Relaxed structures: MgNiZn11

In MgNiZn11, one Zn atom in 22 (next to 10 Zn) was replaced by Co or Ga. All runs used one cell of 26 atoms, in which the atoms and the lattice relaxed.

MgNiZn11 (P-1), relaxed in r2SCAN (our DFT code) (doubtful: the cells may differ in a second way, such as a distortion that only some of them made, so their differences needn't come from the stated change):
{"group": "P-1", "cell": {"a": 5.055, "b": 6.526, "c": 6.576, "alpha": 82.33, "beta": 67.68, "gamma": 69.88}, "sites": [["Mg", "1a", 0, 0, 0], ["Ni", "1b", 0, 0, 0.5], ["Zn", "1c", 0, 0.5, 0], ["Zn", "1e", 0.5, 0.5, 0], ["Zn", "1f", 0.5, 0, 0.5], ["Zn", "2i", 0.0079, 0.3398, 0.6462], ["Zn", "2i", 0.2749, 0.2161, 0.2198], ["Zn", "2i", 0.3179, 0.6554, 0.6413], ["Zn", "2i", 0.4874, 0.7855, 0.2201]]}

MgNiZn11 (P-1), relaxed in PBEsol (our DFT code) (doubtful: the cells may differ in a second way, such as a distortion that only some of them made, so their differences needn't come from the stated change):
{"group": "P-1", "cell": {"a": 5.034, "b": 6.518, "c": 6.545, "alpha": 82.26, "beta": 67.66, "gamma": 69.74}, "sites": [["Mg", "1a", 0, 0, 0], ["Ni", "1b", 0, 0, 0.5], ["Zn", "1c", 0, 0.5, 0], ["Zn", "1e", 0.5, 0.5, 0], ["Zn", "1f", 0.5, 0, 0.5], ["Zn", "2i", 0.0065, 0.34, 0.6462], ["Zn", "2i", 0.2753, 0.2159, 0.2194], ["Zn", "2i", 0.3204, 0.6558, 0.642], ["Zn", "2i", 0.4878, 0.786, 0.2194]]}

MgNiZn11 (P-1), relaxed in BEEF-vdW (VASP) (doubtful: the cells may differ in a second way, such as a distortion that only some of them made, so their differences needn't come from the stated change):
{"group": "P-1", "cell": {"a": 5.186, "b": 6.699, "c": 6.745, "alpha": 82.2, "beta": 67.48, "gamma": 70.01}, "sites": [["Mg", "1a", 0, 0, 0], ["Ni", "1b", 0, 0, 0.5], ["Zn", "1c", 0, 0.5, 0], ["Zn", "1e", 0.5, 0.5, 0], ["Zn", "1f", 0.5, 0, 0.5], ["Zn", "2i", 0.0061, 0.3381, 0.6465], ["Zn", "2i", 0.2744, 0.2149, 0.2189], ["Zn", "2i", 0.3212, 0.6563, 0.6417], ["Zn", "2i", 0.486, 0.7894, 0.2173]]}

MgNiZn11 (P-1), relaxed in r2SCAN+rVV10 (our DFT code) (doubtful: the cells may differ in a second way, such as a distortion that only some of them made, so their differences needn't come from the stated change):
{"group": "P-1", "cell": {"a": 5.026, "b": 6.506, "c": 6.544, "alpha": 82.32, "beta": 67.73, "gamma": 69.8}, "sites": [["Mg", "1a", 0, 0, 0], ["Ni", "1b", 0, 0, 0.5], ["Zn", "1c", 0, 0.5, 0], ["Zn", "1e", 0.5, 0.5, 0], ["Zn", "1f", 0.5, 0, 0.5], ["Zn", "2i", 0.0074, 0.3404, 0.6462], ["Zn", "2i", 0.2754, 0.2159, 0.2195], ["Zn", "2i", 0.3195, 0.6554, 0.6416], ["Zn", "2i", 0.4878, 0.7858, 0.2196]]}

MgNiZn11 (P-1), relaxed in HSE06 (our DFT code) (doubtful: the cells may differ in a second way, such as a distortion that only some of them made, so their differences needn't come from the stated change):
{"group": "P-1", "cell": {"a": 5.131, "b": 6.608, "c": 6.688, "alpha": 82.39, "beta": 67.49, "gamma": 70.43}, "sites": [["Mg", "1a", 0, 0, 0], ["Ni", "1b", 0, 0, 0.5], ["Zn", "1c", 0, 0.5, 0], ["Zn", "1e", 0.5, 0.5, 0], ["Zn", "1f", 0.5, 0, 0.5], ["Zn", "2i", 0.0124, 0.3366, 0.6466], ["Zn", "2i", 0.2733, 0.2151, 0.2199], ["Zn", "2i", 0.3153, 0.657, 0.6407], ["Zn", "2i", 0.4849, 0.7868, 0.2202]]}

Co substituting for Zn (next to 10 Zn) in MgNiZn11 (P-1), 1 in 22, relaxed in r2SCAN (our DFT code):
26
Lattice="-2.61 0.0279 -6.0838 -2.5086 6.0858 0.0213 7.3185 -0.0134 -6.2389" pbc="T T T"
Zn 2.174 4.012 -10.11
Ni 3.531 0.011 -9.242
Zn 2.38 2.095 -8.353
Zn -0.199 3.972 -8.249
Zn 4.759 1.321 -7.589
Zn -2.658 4.753 -7.456
Zn 2.274 4.808 -7.509
Zn -0.22 1.302 -7.396
Zn 3.582 3.04 -6.189
Mg -0.183 5.978 -6.159
Mg -2.581 0.143 -6.065
Zn -3.818 3.018 -6.078
Co -1.382 3.06 -6.112
Zn 1.053 3.103 -6.146
Zn 4.89 1.272 -4.87
Zn -0.106 1.368 -4.768
Zn -2.544 4.819 -4.828
Zn 2.405 4.759 -4.79
Zn 2.346 2.04 -4.032
Zn -2.565 2.148 -3.975
Zn -0.286 3.969 -4.02
Ni 1.177 0.004 -3.081
Zn 3.642 -0.007 -3.113
Zn -1.288 0.014 -3.049
Zn 0.132 2.124 -2.12
Zn -2.5 4.053 -2.109

Co substituting for Zn (next to 10 Zn) in MgNiZn11 (P-1), 1 in 22, relaxed in PBEsol (our DFT code):
26
Lattice="-2.5967 0.0265 -6.0636 -2.4976 6.0572 0.0233 7.2974 -0.0108 -6.2252" pbc="T T T"
Zn 2.185 3.994 -10.084
Ni 3.526 0.012 -9.217
Zn 2.369 2.086 -8.326
Zn -0.189 3.953 -8.222
Zn 4.752 1.32 -7.571
Zn 2.274 4.793 -7.481
Zn -0.211 1.29 -7.369
Zn -2.641 4.728 -7.433
Zn 3.575 3.027 -6.173
Zn -3.802 3.006 -6.055
Co -1.372 3.046 -6.092
Zn 1.058 3.086 -6.129
Mg -0.177 5.958 -6.139
Mg -2.567 0.134 -6.046
Zn 4.877 1.262 -4.865
Zn -0.103 1.363 -4.752
Zn 2.398 4.734 -4.776
Zn -2.533 4.801 -4.816
Zn 2.345 2.034 -4.02
Zn -2.554 2.138 -3.962
Zn -0.275 3.952 -4.009
Ni 1.175 0.004 -3.072
Zn 3.632 -0.006 -3.105
Zn -1.282 0.014 -3.039
Zn 0.128 2.113 -2.113
Zn -2.492 4.031 -2.101

Co substituting for Zn (next to 10 Zn) in MgNiZn11 (P-1), 1 in 22, relaxed in BEEF-vdW (VASP):
26
Lattice="-2.6449 0.0278 -6.2505 -2.5615 6.2032 0.0308 7.522 -0.0023 -6.4551" pbc="T T T"
Zn 2.315 4.103 -10.429
Ni 3.658 0.019 -9.529
Zn 2.439 2.138 -8.599
Zn -0.168 4.058 -8.475
Zn 4.899 1.37 -7.853
Zn -2.682 4.846 -7.664
Zn 2.364 4.942 -7.714
Zn -0.187 1.312 -7.588
Zn 3.7 3.107 -6.389
Co -1.384 3.122 -6.286
Zn 1.098 3.188 -6.324
Mg -0.158 6.096 -6.329
Mg -2.61 0.148 -6.244
Zn -3.866 3.056 -6.249
Zn 5.035 1.272 -5.063
Zn -2.581 4.932 -4.984
Zn -0.086 1.398 -4.909
Zn 2.5 4.844 -4.924
Zn 2.434 2.079 -4.167
Zn -2.599 2.186 -4.097
Zn -0.272 4.058 -4.145
Ni 1.219 0.006 -3.176
Zn 1.179 6.198 -3.187
Zn -1.302 0.018 -3.135
Zn 0.149 2.158 -2.177
Zn -2.557 4.137 -2.155

Co substituting for Zn (next to 10 Zn) in MgNiZn11 (P-1), 1 in 22, relaxed in r2SCAN+rVV10 (our DFT code):
26
Lattice="-2.5966 0.0268 -6.0545 -2.4939 6.0641 0.0214 7.2813 -0.0111 -6.209" pbc="T T T"
Zn 2.169 3.997 -10.061
Ni 3.514 0.012 -9.198
Zn 2.364 2.09 -8.313
Zn -0.196 3.956 -8.213
Zn 4.737 1.316 -7.548
Zn 2.265 4.793 -7.47
Zn -0.217 1.298 -7.362
Zn -2.643 4.739 -7.417
Zn 3.565 3.03 -6.16
Co -1.374 3.049 -6.082
Zn 1.052 3.089 -6.118
Mg -0.18 5.961 -6.129
Mg -2.568 0.138 -6.036
Zn -3.8 3.01 -6.047
Zn 4.865 1.268 -4.849
Zn 2.392 4.745 -4.772
Zn -2.531 4.801 -4.803
Zn -0.105 1.36 -4.748
Zn 2.337 2.038 -4.009
Zn -2.552 2.142 -3.951
Zn -0.275 3.954 -3.999
Ni 1.171 0.004 -3.066
Zn 1.13 6.057 -3.076
Zn -1.282 0.015 -3.034
Zn 0.124 2.118 -2.111
Zn -2.488 4.034 -2.101

Co substituting for Zn (next to 10 Zn) in MgNiZn11 (P-1), 1 in 22, relaxed in HSE06 (our DFT code):
26
Lattice="-2.6215 0.0263 -6.1882 -2.5194 6.1532 0.0234 7.4109 0.0099 -6.3717" pbc="T T T"
Zn 2.246 4.086 -10.307
Ni 3.592 0.027 -9.42
Zn 2.419 2.122 -8.509
Zn -0.181 4.026 -8.386
Zn 4.825 1.346 -7.745
Zn 2.323 4.879 -7.665
Zn -2.645 4.813 -7.583
Zn -0.217 1.317 -7.519
Zn 3.643 3.091 -6.314
Zn 1.075 3.157 -6.26
Mg -0.156 6.053 -6.272
Mg -2.591 0.144 -6.173
Zn -3.821 3.04 -6.184
Co -1.373 3.099 -6.222
Zn 4.963 1.302 -4.963
Zn -0.101 1.384 -4.861
Zn 2.461 4.835 -4.883
Zn -2.529 4.881 -4.926
Zn 2.371 2.063 -4.112
Zn -2.565 2.172 -4.058
Zn -0.261 4.023 -4.111
Zn 1.163 6.156 -3.156
Zn -1.287 0.015 -3.1
Ni 1.197 0.009 -3.14
Zn 0.136 2.148 -2.145
Zn -2.496 4.109 -2.144

Ga substituting for Zn (next to 10 Zn) in MgNiZn11 (P-1), 1 in 22, relaxed in r2SCAN (our DFT code):
26
Lattice="-2.6477 0.024 -5.9741 -2.5792 6.2889 0.0401 7.4243 -0.0747 -6.126" pbc="T T T"
Zn 4.747 2.066 -9.946
Zn 2.151 4.099 -9.903
Zn 6.095 -0.054 -9.109
Ni 3.582 -0.038 -9.075
Zn 2.435 2.113 -8.207
Zn -0.161 4.146 -8.164
Zn 4.816 1.285 -7.385
Zn 2.262 4.895 -7.362
Zn -0.201 1.344 -7.342
Zn -2.803 4.992 -7.262
Mg 2.402 -0.006 -6.054
Zn 3.617 3.094 -6.068
Zn 6.114 3.082 -6.107
Mg 4.832 6.195 -6.082
Ga -1.419 3.144 -5.992
Zn 1.12 3.106 -6.029
Zn 4.971 1.293 -4.774
Zn 2.417 4.904 -4.751
Zn -0.035 1.295 -4.722
Zn -2.637 4.943 -4.642
Zn 2.382 2.104 -3.905
Zn -0.218 4.136 -3.837
Ni 1.194 -0.013 -3.025
Zn 1.138 6.242 -3.027
Zn 0.027 2.127 -2.173
Zn -2.573 4.159 -2.105

Ga substituting for Zn (next to 10 Zn) in MgNiZn11 (P-1), 1 in 22, relaxed in PBEsol (our DFT code):
26
Lattice="-2.6359 0.0213 -5.9496 -2.5643 6.2765 0.0413 7.3922 -0.0715 -6.1013" pbc="T T T"
Zn 4.729 2.067 -9.901
Zn 2.153 4.093 -9.864
Zn 6.068 -0.051 -9.073
Ni 3.567 -0.038 -9.038
Zn 2.417 2.108 -8.171
Zn -0.159 4.134 -8.135
Zn -0.199 1.343 -7.315
Zn 4.795 1.277 -7.349
Zn 2.257 4.886 -7.331
Zn -2.787 4.992 -7.221
Zn 6.09 3.078 -6.084
Mg 4.816 6.196 -6.055
Mg 2.39 -0.016 -6.03
Ga -1.411 3.136 -5.967
Zn 1.116 3.102 -6.002
Zn 3.603 3.09 -6.043
Zn 4.949 1.294 -4.754
Zn -0.035 1.281 -4.713
Zn 2.411 4.903 -4.737
Zn -2.623 4.929 -4.619
Zn 2.367 2.099 -3.891
Zn -0.203 4.13 -3.818
Ni 1.189 -0.013 -3.013
Zn 1.138 6.231 -3.012
Zn 0.017 2.121 -2.166
Zn -2.553 4.152 -2.093

Ga substituting for Zn (next to 10 Zn) in MgNiZn11 (P-1), 1 in 22, relaxed in BEEF-vdW (VASP):
26
Lattice="-2.6901 0.0348 -6.1143 -2.6352 6.4884 0.037 7.6054 -0.0649 -6.2972" pbc="T T T"
Mg 4.908 -0.015 -12.407
Zn 4.882 2.152 -10.196
Zn 2.249 4.261 -10.169
Ni 3.686 -0.023 -9.309
Zn 2.489 2.182 -8.411
Zn -0.144 4.291 -8.384
Zn 4.927 1.298 -7.551
Zn 2.329 5.068 -7.56
Zn -0.186 1.399 -7.527
Zn -2.857 5.206 -7.412
Zn 6.27 3.187 -6.288
Zn 1.158 3.221 -6.178
Zn 3.714 3.204 -6.233
Mg -0.171 6.458 -6.173
Ga -1.434 3.254 -6.142
Zn -0.011 1.303 -4.871
Zn 5.099 1.341 -4.906
Zn 2.501 5.111 -4.915
Zn -2.682 5.11 -4.756
Zn 2.443 2.165 -4.02
Zn -0.198 4.277 -3.929
Zn -1.35 0.038 -3.053
Ni 1.229 -0.008 -3.103
Zn 1.173 6.436 -3.116
Zn 0.02 2.197 -2.24
Zn -2.621 4.308 -2.149

Ga substituting for Zn (next to 10 Zn) in MgNiZn11 (P-1), 1 in 22, relaxed in r2SCAN+rVV10 (our DFT code):
26
Lattice="-2.6338 0.0251 -5.9533 -2.5617 6.2638 0.0369 7.3751 -0.071 -6.1001" pbc="T T T"
Zn 4.717 2.065 -9.907
Zn 2.139 4.084 -9.868
Zn 6.053 -0.05 -9.073
Ni 3.556 -0.034 -9.04
Zn 2.411 2.111 -8.175
Zn -0.166 4.13 -8.136
Zn 4.785 1.28 -7.353
Zn -0.201 1.34 -7.313
Zn 2.247 4.879 -7.334
Zn -2.786 4.975 -7.236
Zn 6.074 3.072 -6.084
Mg 4.801 6.175 -6.06
Mg 2.383 -0.005 -6.03
Ga -1.412 3.133 -5.972
Zn 1.11 3.097 -6.006
Zn 3.592 3.085 -6.045
Zn 4.937 1.291 -4.755
Zn -0.039 1.291 -4.707
Zn 2.399 4.89 -4.737
Zn -2.623 4.926 -4.63
Zn 2.367 2.1 -3.89
Zn -0.211 4.118 -3.824
Ni 1.185 -0.011 -3.013
Zn 1.131 6.22 -3.017
Zn 0.02 2.122 -2.165
Zn -2.558 4.141 -2.1

Ga substituting for Zn (next to 10 Zn) in MgNiZn11 (P-1), 1 in 22, relaxed in HSE06 (our DFT code):
26
Lattice="-2.6604 0.0389 -6.0682 -2.6317 6.4298 0.0433 7.5 -0.1098 -6.2402" pbc="T T T"
Zn 4.828 2.068 -10.123
Zn 2.159 4.188 -10.067
Zn 6.166 -0.084 -9.265
Ni 3.63 -0.053 -9.231
Zn 2.469 2.135 -8.352
Zn -0.2 4.256 -8.296
Zn 4.854 1.278 -7.511
Zn -0.205 1.364 -7.459
Zn 2.254 5.002 -7.484
Zn -2.849 5.132 -7.371
Mg 2.43 -0.019 -6.158
Zn 3.644 3.142 -6.176
Zn 6.168 3.116 -6.221
Mg 4.858 6.304 -6.193
Ga -1.436 3.217 -6.089
Zn 1.12 3.169 -6.13
Zn 5.034 1.283 -4.867
Zn -0.023 1.302 -4.808
Zn 2.434 5.007 -4.84
Zn -2.667 5.07 -4.72
Zn 2.421 2.119 -3.978
Zn -0.252 4.234 -3.896
Ni 1.21 -0.018 -3.077
Zn 1.122 6.368 -3.086
Zn 0.04 2.16 -2.215
Zn -2.633 4.275 -2.133
